Relaxed structures: ScTaPd2Sn2

In ScTaPd2Sn2, every Sn atom was replaced by Si, Ge or Pb. Each began in the structure of ScTaPd2Sn2, and the atoms and the lattice relaxed within its symmetry.

ScTaPd2Ge2 (R3m), held on the lattice of ScTaPd2Sn2, relaxed in PBE (Quantum ESPRESSO):
{"group": "R3m", "cell": {"a": 4.453, "c": 21.933}, "sites": [["Ge", "3a", 0, 0, 0.2513], ["Ge", "3a", 0, 0, 0.749], ["Pd", "3a", 0, 0, 0.1199], ["Pd", "3a", 0, 0, 0.6296], ["Sc", "3a", 0, 0, 0.4993], ["Ta", "3a", 0, 0, 0.001]]}
